Relaxed structures: Fe4CoGa2

In Fe4CoGa2, one Fe atom in 16 (next to 3 Co, 7 Fe and 4 Ga) was replaced by Mn, Zn or Os. All runs used one cell of 28 atoms, in which the atoms and the lattice relaxed.

Fe4CoGa2 (R-3m), spin-polarized, relaxed in r2SCAN:
{"group": "R-3m", "cell": {"a": 4.098, "c": 17.491}, "sites": [["Co", "3a", 0, 0, 0], ["Fe", "6c", 0, 0, 0.137], ["Fe", "6c", 0, 0, 0.4326], ["Ga", "6c", 0, 0, 0.2812]]}

Mn substituting for Fe (next to 3 Co, 7 Fe and 4 Ga) in Fe4CoGa2 (R-3m), 1 in 16, spin-polarized, relaxed in r2SCAN:
{"group": "R3m", "cell": {"a": 8.21, "c": 17.583}, "sites": [["Co", "3a", 0, 0, 0.5016], ["Co", "9b", 0.1688, 0.3375, 0.832], ["Fe", "3a", 0, 0, 0.3648], ["Fe", "3a", 0, 0, 0.6369], ["Fe", "3a", 0, 0, 0.9294], ["Fe", "9b", 0.004, 0.502, 0.3616], ["Fe", "9b", 0.0055, 0.5028, 0.6372], ["Fe", "9b", 0.1672, 0.3343, 0.2651], ["Fe", "9b", 0.1678, 0.3356, 0.3995], ["Ga", "3a", 0, 0, 0.2256], ["Ga", "3a", 0, 0, 0.7798], ["Ga", "9b", 0.1673, 0.3347, 0.5513], ["Ga", "9b", 0.1713, 0.3427, 0.1145], ["Mn", "3a", 0, 0, 0.0786]]}

Mn substituting for Fe (next to 3 Co, 7 Fe and 4 Ga) in Fe4CoGa2 (R-3m), 1 in 16, spin-polarized, relaxed in PBEsol (doubtful):
{"group": "R3m", "cell": {"a": 7.963, "c": 17.407}, "sites": [["Co", "3a", 0, 0, 0.0015], ["Co", "9b", 0.1681, 0.3362, 0.3329], ["Fe", "3a", 0, 0, 0.1407], ["Fe", "3a", 0, 0, 0.4297], ["Fe", "3a", 0, 0, 0.8595], ["Fe", "9b", 0.0004, 0.5002, 0.8595], ["Fe", "9b", 0.0011, 0.5005, 0.4331], ["Fe", "9b", 0.0018, 0.5009, 0.1409], ["Fe", "9b", 0.1672, 0.3343, 0.9004], ["Ga", "3a", 0, 0, 0.2827], ["Ga", "3a", 0, 0, 0.7178], ["Ga", "9b", 0.1668, 0.3336, 0.0506], ["Ga", "9b", 0.1684, 0.3367, 0.6168], ["Mn", "3a", 0, 0, 0.565]]}

Zn substituting for Fe (next to 3 Co, 7 Fe and 4 Ga) in Fe4CoGa2 (R-3m), 1 in 16, spin-polarized, relaxed in r2SCAN:
{"group": "R3m", "cell": {"a": 8.206, "c": 17.606}, "sites": [["Co", "3a", 0, 0, 0.5009], ["Co", "9b", 0.0018, 0.5009, 0.5005], ["Fe", "3a", 0, 0, 0.3644], ["Fe", "3a", 0, 0, 0.6367], ["Fe", "3a", 0, 0, 0.9235], ["Fe", "9b", 0.0019, 0.501, 0.9329], ["Fe", "9b", 0.0046, 0.5023, 0.638], ["Fe", "9b", 0.0061, 0.5031, 0.3627], ["Fe", "9b", 0.1668, 0.3336, 0.4007], ["Ga", "3a", 0, 0, 0.2219], ["Ga", "3a", 0, 0, 0.7777], ["Ga", "9b", 0.0016, 0.5008, 0.2188], ["Ga", "9b", 0.1685, 0.3369, 0.1163], ["Zn", "3a", 0, 0, 0.0653]]}

Zn substituting for Fe (next to 3 Co, 7 Fe and 4 Ga) in Fe4CoGa2 (R-3m), 1 in 16, spin-polarized, relaxed in PBEsol:
{"group": "R3m", "cell": {"a": 8.004, "c": 17.452}, "sites": [["Co", "3a", 0, 0, 0.5019], ["Co", "9b", 0.1677, 0.3353, 0.8327], ["Fe", "3a", 0, 0, 0.3607], ["Fe", "3a", 0, 0, 0.6398], ["Fe", "3a", 0, 0, 0.9275], ["Fe", "9b", 0.0006, 0.5003, 0.0671], ["Fe", "9b", 0.001, 0.5005, 0.9328], ["Fe", "9b", 0.0016, 0.5008, 0.64], ["Fe", "9b", 0.0077, 0.5039, 0.3597], ["Ga", "3a", 0, 0, 0.2209], ["Ga", "3a", 0, 0, 0.7815], ["Ga", "9b", 0.0001, 0.5001, 0.2178], ["Ga", "9b", 0.1699, 0.3398, 0.117], ["Zn", "3a", 0, 0, 0.0664]]}

Os substituting for Fe (next to 3 Co, 7 Fe and 4 Ga) in Fe4CoGa2 (R-3m), 1 in 16, spin-polarized, relaxed in r2SCAN:
{"group": "R3m", "cell": {"a": 8.217, "c": 17.577}, "sites": [["Co", "3a", 0, 0, 0.5016], ["Co", "9b", 0.1674, 0.3348, 0.8324], ["Fe", "3a", 0, 0, 0.3641], ["Fe", "3a", 0, 0, 0.6367], ["Fe", "3a", 0, 0, 0.9307], ["Fe", "9b", 0.0019, 0.501, 0.6366], ["Fe", "9b", 0.0034, 0.5017, 0.3618], ["Fe", "9b", 0.1671, 0.3342, 0.2665], ["Fe", "9b", 0.1678, 0.3356, 0.3997], ["Ga", "3a", 0, 0, 0.2218], ["Ga", "3a", 0, 0, 0.7814], ["Ga", "9b", 0.1669, 0.3338, 0.5512], ["Ga", "9b", 0.1713, 0.3426, 0.1151], ["Os", "3a", 0, 0, 0.0734]]}

Os substituting for Fe (next to 3 Co, 7 Fe and 4 Ga) in Fe4CoGa2 (R-3m), 1 in 16, spin-polarized, relaxed in PBEsol:
{"group": "R3m", "cell": {"a": 7.992, "c": 17.461}, "sites": [["Co", "3a", 0, 0, 0.0029], ["Co", "9b", 0.1678, 0.3355, 0.3326], ["Fe", "3a", 0, 0, 0.1411], ["Fe", "3a", 0, 0, 0.4282], ["Fe", "3a", 0, 0, 0.8599], ["Fe", "9b", 0.001, 0.5005, 0.1408], ["Fe", "9b", 0.0057, 0.5028, 0.8579], ["Fe", "9b", 0.1668, 0.3335, 0.7667], ["Fe", "9b", 0.1676, 0.3351, 0.9001], ["Ga", "3a", 0, 0, 0.2826], ["Ga", "3a", 0, 0, 0.7196], ["Ga", "9b", 0.1672, 0.3343, 0.05], ["Ga", "9b", 0.1718, 0.3436, 0.6177], ["Os", "3a", 0, 0, 0.5681]]}
